Computed properties of FeCo3Ni2 (P2/m)

The starting structure is that of Co (Fm-3m), with 1/6 of the Co replaced by Fe and 1/3 of the Co replaced by Ni in one ordered arrangement.

How was it computed?
We optimised the atoms and lattice with plane-wave PBEsol in our DFT code, keeping the symmetry. We then ran mTASK (VASP) on the result. For comparison we relaxed it with the machine-learned potential PET-OMat-S and r2SCAN (our DFT code).

Computing times, on virtual CPUs of a shared AMD EPYC server
Method | k-points | One run
PBEsol (our DFT code) | 9×15×6 | 2.3 min on 1 CPU
r2SCAN (our DFT code) | 9×15×6 | 98 s on 1 CPU
mTASK (VASP) | 9×15×6 | not given
PET-OMat-S | n/a | under 1 s on 1 CPU
PBEsol+DMFT (w2dynamics) | 14×8×6 | not given
One run is the wall time to compute the 6-atom cell from scratch, at fixed geometry with those k-points, plus any analysis of its bands, orbitals and charges, which differs between methods. DMFT's k-points and times are for primitive cells, which can have fewer atoms, and one run covers its bands and all the iterations of its loop.

mTASK is a more strongly nonlocal form of the meta-GGA TASK, made for the gaps of low-dimensional materials. The density of states is a broadened average over interpolated bands, and can be 20% or more from the value at the Fermi level itself. Bulk FeCo3Ni2 was computed with parallel spins. At its relaxed geometry under PBEsol, the lower of two antiparallel starts ends about 40 meV per magnetic atom higher, and no other order was tried.

Where are the atoms?
Monoclinic, P2/m (No. 10), with a = 4.288 Å, b = 2.446 Å, c = 6.027 Å, β = 90.7°
Fe 1a (0, 0, 0)
Co 2n (0.168, 1/2, 0.666), 1e (1/2, 1/2, 0)
Ni 2m (0.335, 0, 0.332)

What does the calculation predict?
Property | PBEsol | PET-OMat-S | r2SCAN | mTASK
Formation energy (eV/atom) | 0.012 | 0.005 | −0.018 | n/a
Spin moment per atom (μB) | 1.45 | n/a | 1.62 | 1.69
Volume per atom (Å³) | 10.53 | 10.98 | 10.87 | n/a
Bulk modulus (GPa) | 229 | 175 | n/a | n/a
Density of states at E_F (states/eV per atom) | 1.06 | n/a | 0.82 | 0.74
Shear modulus (GPa) | 103 | 84 | n/a | n/a
Debye temperature from elasticity (K) | 509 | 460 | n/a | n/a

It has no band gap in PBEsol, and the states at the Fermi level are mainly Co d and Ni d. The hybrid HSE06 in our DFT code has no result, as it relaxes the parent to another structure. The hybrid HISS in our DFT code has no result, as it relaxes the crystal to another structure. Dynamical mean-field theory (PBEsol+DMFT in w2dynamics; U = 7.3 eV and J = 0.88 eV on Co d; U = 6.6 eV and J = 0.82 eV on Fe d; U = 8.5 eV and J = 0.93 eV on Ni d) describes the paramagnet at 600 K. Such results depend on U and J. The paramagnet is a bad metal, in which d electrons of Fe scatter too strongly to form quasiparticles, so it has no mass enhancement. It has unscreened d moments of up to 1.8 μB.

What is known of its stability?
At 0 K, PBEsol finds no imaginary vibration at the zone centre.